Relaxed structures: MoSe2

Biaxial strain was applied to MoSe2 in the (0001) plane. Positive strain is tensile. The atoms and the rest of the lattice relaxed, so that the only stress is the imposed one.

MoSe2 (R3m), relaxed in vdW-DF-cx (SIESTA):
{"group": "R3m", "cell": {"a": 3.308, "c": 19.433}, "sites": [["Mo", "3a", 0, 0, 0], ["Se", "3a", 0, 0, 0.2464], ["Se", "3a", 0, 0, 0.4203]]}

MoSe2 (R3m), -1.2% biaxial strain in the (0001) plane, relaxed in r2SCAN+D3(BJ) (VASP):
{"group": "R3m", "cell": {"a": 3.266, "c": 19.595}, "sites": [["Mo", "3a", 0, 0, 0], ["Se", "3a", 0, 0, 0.5814], ["Se", "3a", 0, 0, 0.7519]]}

MoSe2 (R3m), -1.2% biaxial strain in the (0001) plane, relaxed in rev-vdW-DF2 (Quantum ESPRESSO):
{"group": "R3m", "cell": {"a": 3.266, "c": 19.703}, "sites": [["Mo", "3a", 0, 0, 0], ["Se", "3a", 0, 0, 0.2478], ["Se", "3a", 0, 0, 0.4189]]}

MoSe2 (R3m), -1.2% biaxial strain in the (0001) plane, relaxed in LDA (GPAW):
{"group": "R3m", "cell": {"a": 3.212, "c": 19.169}, "sites": [["Mo", "3a", 0, 0, 0], ["Se", "3a", 0, 0, 0.2464], ["Se", "3a", 0, 0, 0.4204]]}

MoSe2 (R3m), -1.2% biaxial strain in the (0001) plane, relaxed in r2SCAN+rVV10 (VASP):
{"group": "R3m", "cell": {"a": 3.273, "c": 19.794}, "sites": [["Mo", "3a", 0, 0, 0], ["Se", "3a", 0, 0, 0.2489], ["Se", "3a", 0, 0, 0.4178]]}

MoSe2 (R3m), -1.2% biaxial strain in the (0001) plane, relaxed in vdW-DF-cx (SIESTA):
{"group": "R3m", "cell": {"a": 3.268, "c": 19.598}, "sites": [["Mo", "3a", 0, 0, 0], ["Se", "3a", 0, 0, 0.5796], ["Se", "3a", 0, 0, 0.7536]]}

MoSe2 (R3m), +1.2% biaxial strain in the (0001) plane, relaxed in r2SCAN+D3(BJ) (VASP):
{"group": "R3m", "cell": {"a": 3.345, "c": 19.312}, "sites": [["Mo", "3a", 0, 0, 0], ["Se", "3a", 0, 0, 0.2483], ["Se", "3a", 0, 0, 0.4184]]}

MoSe2 (R3m), +1.2% biaxial strain in the (0001) plane, relaxed in rev-vdW-DF2 (Quantum ESPRESSO):
{"group": "R3m", "cell": {"a": 3.345, "c": 19.376}, "sites": [["Mo", "3a", 0, 0, 0], ["Se", "3a", 0, 0, 0.5811], ["Se", "3a", 0, 0, 0.7522]]}

MoSe2 (R3m), +1.2% biaxial strain in the (0001) plane, relaxed in LDA (GPAW):
{"group": "R3m", "cell": {"a": 3.29, "c": 18.816}, "sites": [["Mo", "3a", 0, 0, 0], ["Se", "3a", 0, 0, 0.5795], ["Se", "3a", 0, 0, 0.7538]]}

MoSe2 (R3m), +1.2% biaxial strain in the (0001) plane, relaxed in r2SCAN+rVV10 (VASP):
{"group": "R3m", "cell": {"a": 3.352, "c": 19.489}, "sites": [["Mo", "3a", 0, 0, 0], ["Se", "3a", 0, 0, 0.249], ["Se", "3a", 0, 0, 0.4177]]}

MoSe2 (R3m), +1.2% biaxial strain in the (0001) plane, relaxed in vdW-DF-cx (SIESTA):
{"group": "R3m", "cell": {"a": 3.347, "c": 19.269}, "sites": [["Mo", "3a", 0, 0, 0], ["Se", "3a", 0, 0, 0.5797], ["Se", "3a", 0, 0, 0.7536]]}

MoSe2 (R3m), +2.4% biaxial strain in the (0001) plane, relaxed in r2SCAN+D3(BJ) (VASP):
{"group": "R3m", "cell": {"a": 3.385, "c": 19.173}, "sites": [["Mo", "3a", 0, 0, 0], ["Se", "3a", 0, 0, 0.5817], ["Se", "3a", 0, 0, 0.7516]]}

MoSe2 (R3m), +2.4% biaxial strain in the (0001) plane, relaxed in rev-vdW-DF2 (Quantum ESPRESSO):
{"group": "R3m", "cell": {"a": 3.385, "c": 19.222}, "sites": [["Mo", "3a", 0, 0, 0], ["Se", "3a", 0, 0, 0.581], ["Se", "3a", 0, 0, 0.7522]]}

MoSe2 (R3m), +2.4% biaxial strain in the (0001) plane, relaxed in LDA (GPAW):
{"group": "R3m", "cell": {"a": 3.329, "c": 18.644}, "sites": [["Mo", "3a", 0, 0, 0], ["Se", "3a", 0, 0, 0.5795], ["Se", "3a", 0, 0, 0.7538]]}

MoSe2 (R3m), +2.4% biaxial strain in the (0001) plane, relaxed in r2SCAN+rVV10 (VASP):
{"group": "R3m", "cell": {"a": 3.392, "c": 19.338}, "sites": [["Mo", "3a", 0, 0, 0], ["Se", "3a", 0, 0, 0.5823], ["Se", "3a", 0, 0, 0.751]]}

MoSe2 (R3m), +2.4% biaxial strain in the (0001) plane, relaxed in vdW-DF-cx (SIESTA):
{"group": "R3m", "cell": {"a": 3.387, "c": 19.112}, "sites": [["Mo", "3a", 0, 0, 0], ["Se", "3a", 0, 0, 0.5796], ["Se", "3a", 0, 0, 0.7537]]}

MoSe2 (R3m), +2.4% biaxial strain in the (0001) plane, other dimensions held, relaxed in r2SCAN+D3(BJ) (VASP):
{"group": "R3m", "cell": {"a": 3.385, "c": 19.45}, "sites": [["Mo", "3a", 0, 0, 0], ["Se", "3a", 0, 0, 0.5828], ["Se", "3a", 0, 0, 0.7505]]}

MoSe2 (R3m), +2.4% biaxial strain in the (0001) plane, other dimensions held, relaxed in rev-vdW-DF2 (Quantum ESPRESSO):
{"group": "R3m", "cell": {"a": 3.385, "c": 19.539}, "sites": [["Mo", "3a", 0, 0, 0], ["Se", "3a", 0, 0, 0.5823], ["Se", "3a", 0, 0, 0.751]]}

MoSe2 (R3m), +2.4% biaxial strain in the (0001) plane, other dimensions held, relaxed in LDA (GPAW):
{"group": "R3m", "cell": {"a": 3.329, "c": 18.99}, "sites": [["Mo", "3a", 0, 0, 0], ["Se", "3a", 0, 0, 0.5809], ["Se", "3a", 0, 0, 0.7523]]}

MoSe2 (R3m), +2.4% biaxial strain in the (0001) plane, other dimensions held, relaxed in r2SCAN+rVV10 (VASP):
{"group": "R3m", "cell": {"a": 3.392, "c": 19.639}, "sites": [["Mo", "3a", 0, 0, 0], ["Se", "3a", 0, 0, 0.5835], ["Se", "3a", 0, 0, 0.7498]]}

MoSe2 (R3m), +2.4% biaxial strain in the (0001) plane, other dimensions held, relaxed in vdW-DF-cx (SIESTA):
{"group": "R3m", "cell": {"a": 3.387, "c": 19.434}, "sites": [["Mo", "3a", 0, 0, 0], ["Se", "3a", 0, 0, 0.5809], ["Se", "3a", 0, 0, 0.7524]]}
